Relaxed structures: Pb5SnZnSe7

A uniaxial stress strained Pb5SnZnSe7 along [0001]. Positive strain is tensile. The atoms and the rest of the lattice relaxed, so that the only stress is the imposed one.

Pb5SnZnSe7 (R3m), unstable to distortion according to a learned potential, relaxed in BEEF-vdW (VASP):
{"group": "R3m", "cell": {"a": 4.323, "c": 76.88}, "sites": [["Pb", "3a", 0, 0, 0.0745], ["Pb", "3a", 0, 0, 0.3583], ["Pb", "3a", 0, 0, 0.6421], ["Pb", "3a", 0, 0, 0.7907], ["Pb", "3a", 0, 0, 0.9259], ["Se", "3a", 0, 0, 0.1453], ["Se", "3a", 0, 0, 0.2804], ["Se", "3a", 0, 0, 0.429], ["Se", "3a", 0, 0, 0.563], ["Se", "3a", 0, 0, 0.7128], ["Se", "3a", 0, 0, 0.8589], ["Se", "3a", 0, 0, 0.9966], ["Sn", "3a", 0, 0, 0.5055], ["Zn", "3a", 0, 0, 0.2172]]}

Pb5SnZnSe7 (R3m), -1% uniaxial strain along [0001], relaxed in r2SCAN (VASP):
{"group": "R3m", "cell": {"a": 4.265, "c": 73.707}, "sites": [["Pb", "3a", 0, 0, 0.0754], ["Pb", "3a", 0, 0, 0.2097], ["Pb", "3a", 0, 0, 0.359], ["Pb", "3a", 0, 0, 0.6426], ["Pb", "3a", 0, 0, 0.9261], ["Se", "3a", 0, 0, 0.0027], ["Se", "3a", 0, 0, 0.1399], ["Se", "3a", 0, 0, 0.2863], ["Se", "3a", 0, 0, 0.4364], ["Se", "3a", 0, 0, 0.5698], ["Se", "3a", 0, 0, 0.7192], ["Se", "3a", 0, 0, 0.8533], ["Sn", "3a", 0, 0, 0.4949], ["Zn", "3a", 0, 0, 0.7847]]}

Pb5SnZnSe7 (R3m), -1% uniaxial strain along [0001], relaxed in PBEsol (VASP):
{"group": "R3m", "cell": {"a": 4.234, "c": 71.61}, "sites": [["Pb", "3a", 0, 0, 0.0731], ["Pb", "3a", 0, 0, 0.3565], ["Pb", "3a", 0, 0, 0.6399], ["Pb", "3a", 0, 0, 0.7897], ["Pb", "3a", 0, 0, 0.9235], ["Se", "3a", 0, 0, 0.148], ["Se", "3a", 0, 0, 0.2815], ["Se", "3a", 0, 0, 0.4312], ["Se", "3a", 0, 0, 0.5643], ["Se", "3a", 0, 0, 0.7146], ["Se", "3a", 0, 0, 0.8616], ["Se", "3a", 0, 0, 0.998], ["Sn", "3a", 0, 0, 0.5047], ["Zn", "3a", 0, 0, 0.2135]]}

Pb5SnZnSe7 (R3m), -1% uniaxial strain along [0001], relaxed in BEEF-vdW (VASP):
{"group": "R3m", "cell": {"a": 4.331, "c": 76.13}, "sites": [["Pb", "3a", 0, 0, 0.0743], ["Pb", "3a", 0, 0, 0.3581], ["Pb", "3a", 0, 0, 0.6419], ["Pb", "3a", 0, 0, 0.7906], ["Pb", "3a", 0, 0, 0.9257], ["Se", "3a", 0, 0, 0.1455], ["Se", "3a", 0, 0, 0.2805], ["Se", "3a", 0, 0, 0.4292], ["Se", "3a", 0, 0, 0.5631], ["Se", "3a", 0, 0, 0.713], ["Se", "3a", 0, 0, 0.8591], ["Se", "3a", 0, 0, 0.9968], ["Sn", "3a", 0, 0, 0.5054], ["Zn", "3a", 0, 0, 0.2168]]}

Pb5SnZnSe7 (R3m), +1% uniaxial strain along [0001], relaxed in r2SCAN (VASP):
{"group": "R3m", "cell": {"a": 4.246, "c": 75.196}, "sites": [["Pb", "3a", 0, 0, 0.0743], ["Pb", "3a", 0, 0, 0.3579], ["Pb", "3a", 0, 0, 0.6416], ["Pb", "3a", 0, 0, 0.7907], ["Pb", "3a", 0, 0, 0.9252], ["Se", "3a", 0, 0, 0.1461], ["Se", "3a", 0, 0, 0.2805], ["Se", "3a", 0, 0, 0.4296], ["Se", "3a", 0, 0, 0.563], ["Se", "3a", 0, 0, 0.7132], ["Se", "3a", 0, 0, 0.8594], ["Se", "3a", 0, 0, 0.9969], ["Sn", "3a", 0, 0, 0.5053], ["Zn", "3a", 0, 0, 0.2163]]}

Pb5SnZnSe7 (R3m), +1% uniaxial strain along [0001], relaxed in PBEsol (VASP):
{"group": "R3m", "cell": {"a": 4.203, "c": 73.056}, "sites": [["Pb", "3a", 0, 0, 0.0731], ["Pb", "3a", 0, 0, 0.3565], ["Pb", "3a", 0, 0, 0.64], ["Pb", "3a", 0, 0, 0.7896], ["Pb", "3a", 0, 0, 0.9236], ["Se", "3a", 0, 0, 0.1478], ["Se", "3a", 0, 0, 0.2815], ["Se", "3a", 0, 0, 0.4311], ["Se", "3a", 0, 0, 0.5644], ["Se", "3a", 0, 0, 0.7146], ["Se", "3a", 0, 0, 0.8615], ["Se", "3a", 0, 0, 0.998], ["Sn", "3a", 0, 0, 0.5047], ["Zn", "3a", 0, 0, 0.2136]]}

Pb5SnZnSe7 (R3m), +1% uniaxial strain along [0001], relaxed in BEEF-vdW (VASP):
{"group": "R3m", "cell": {"a": 4.314, "c": 77.668}, "sites": [["Pb", "3a", 0, 0, 0.0739], ["Pb", "3a", 0, 0, 0.2092], ["Pb", "3a", 0, 0, 0.3577], ["Pb", "3a", 0, 0, 0.6416], ["Pb", "3a", 0, 0, 0.9254], ["Se", "3a", 0, 0, 0.0035], ["Se", "3a", 0, 0, 0.1414], ["Se", "3a", 0, 0, 0.2874], ["Se", "3a", 0, 0, 0.4372], ["Se", "3a", 0, 0, 0.5712], ["Se", "3a", 0, 0, 0.7197], ["Se", "3a", 0, 0, 0.855], ["Sn", "3a", 0, 0, 0.4945], ["Zn", "3a", 0, 0, 0.7824]]}

Pb5SnZnSe7 (R3m), +2% uniaxial strain along [0001], relaxed in r2SCAN (VASP):
{"group": "R3m", "cell": {"a": 4.238, "c": 75.941}, "sites": [["Pb", "3a", 0, 0, 0.0745], ["Pb", "3a", 0, 0, 0.2092], ["Pb", "3a", 0, 0, 0.3582], ["Pb", "3a", 0, 0, 0.6419], ["Pb", "3a", 0, 0, 0.9255], ["Se", "3a", 0, 0, 0.0033], ["Se", "3a", 0, 0, 0.1409], ["Se", "3a", 0, 0, 0.287], ["Se", "3a", 0, 0, 0.4372], ["Se", "3a", 0, 0, 0.5706], ["Se", "3a", 0, 0, 0.7197], ["Se", "3a", 0, 0, 0.8542], ["Sn", "3a", 0, 0, 0.4946], ["Zn", "3a", 0, 0, 0.7832]]}

Pb5SnZnSe7 (R3m), +2% uniaxial strain along [0001], relaxed in PBEsol (VASP):
{"group": "R3m", "cell": {"a": 4.188, "c": 73.779}, "sites": [["Pb", "3a", 0, 0, 0.0762], ["Pb", "3a", 0, 0, 0.2103], ["Pb", "3a", 0, 0, 0.3599], ["Pb", "3a", 0, 0, 0.6434], ["Pb", "3a", 0, 0, 0.9268], ["Se", "3a", 0, 0, 0.0021], ["Se", "3a", 0, 0, 0.1386], ["Se", "3a", 0, 0, 0.2856], ["Se", "3a", 0, 0, 0.4357], ["Se", "3a", 0, 0, 0.5691], ["Se", "3a", 0, 0, 0.7186], ["Se", "3a", 0, 0, 0.8524], ["Sn", "3a", 0, 0, 0.4953], ["Zn", "3a", 0, 0, 0.7861]]}

Pb5SnZnSe7 (R3m), +2% uniaxial strain along [0001], relaxed in BEEF-vdW (VASP):
{"group": "R3m", "cell": {"a": 4.304, "c": 78.437}, "sites": [["Pb", "3a", 0, 0, 0.0737], ["Pb", "3a", 0, 0, 0.2092], ["Pb", "3a", 0, 0, 0.3575], ["Pb", "3a", 0, 0, 0.6414], ["Pb", "3a", 0, 0, 0.9253], ["Se", "3a", 0, 0, 0.0036], ["Se", "3a", 0, 0, 0.1416], ["Se", "3a", 0, 0, 0.2875], ["Se", "3a", 0, 0, 0.4373], ["Se", "3a", 0, 0, 0.5714], ["Se", "3a", 0, 0, 0.7197], ["Se", "3a", 0, 0, 0.8552], ["Sn", "3a", 0, 0, 0.4945], ["Zn", "3a", 0, 0, 0.7822]]}

Pb5SnZnSe7 (R3m), +2% uniaxial strain along [0001], other dimensions held, relaxed in r2SCAN (VASP):
{"group": "R3m", "cell": {"a": 4.254, "c": 75.941}, "sites": [["Pb", "3a", 0, 0, 0.0744], ["Pb", "3a", 0, 0, 0.2091], ["Pb", "3a", 0, 0, 0.3581], ["Pb", "3a", 0, 0, 0.6418], ["Pb", "3a", 0, 0, 0.9254], ["Se", "3a", 0, 0, 0.0034], ["Se", "3a", 0, 0, 0.141], ["Se", "3a", 0, 0, 0.287], ["Se", "3a", 0, 0, 0.4373], ["Se", "3a", 0, 0, 0.5707], ["Se", "3a", 0, 0, 0.7197], ["Se", "3a", 0, 0, 0.8543], ["Sn", "3a", 0, 0, 0.4946], ["Zn", "3a", 0, 0, 0.7831]]}

Pb5SnZnSe7 (R3m), +2% uniaxial strain along [0001], other dimensions held, relaxed in PBEsol (VASP):
{"group": "R3m", "cell": {"a": 4.218, "c": 73.779}, "sites": [["Pb", "3a", 0, 0, 0.0734], ["Pb", "3a", 0, 0, 0.3569], ["Pb", "3a", 0, 0, 0.6405], ["Pb", "3a", 0, 0, 0.7899], ["Pb", "3a", 0, 0, 0.9241], ["Se", "3a", 0, 0, 0.1473], ["Se", "3a", 0, 0, 0.2812], ["Se", "3a", 0, 0, 0.4307], ["Se", "3a", 0, 0, 0.5639], ["Se", "3a", 0, 0, 0.7142], ["Se", "3a", 0, 0, 0.8609], ["Se", "3a", 0, 0, 0.9977], ["Sn", "3a", 0, 0, 0.5049], ["Zn", "3a", 0, 0, 0.2144]]}

Pb5SnZnSe7 (R3m), +2% uniaxial strain along [0001], other dimensions held, relaxed in BEEF-vdW (VASP):
{"group": "R3m", "cell": {"a": 4.323, "c": 78.437}, "sites": [["Pb", "3a", 0, 0, 0.0736], ["Pb", "3a", 0, 0, 0.2091], ["Pb", "3a", 0, 0, 0.3575], ["Pb", "3a", 0, 0, 0.6413], ["Pb", "3a", 0, 0, 0.9252], ["Se", "3a", 0, 0, 0.0037], ["Se", "3a", 0, 0, 0.1417], ["Se", "3a", 0, 0, 0.2875], ["Se", "3a", 0, 0, 0.4374], ["Se", "3a", 0, 0, 0.5714], ["Se", "3a", 0, 0, 0.7198], ["Se", "3a", 0, 0, 0.8552], ["Sn", "3a", 0, 0, 0.4944], ["Zn", "3a", 0, 0, 0.7821]]}
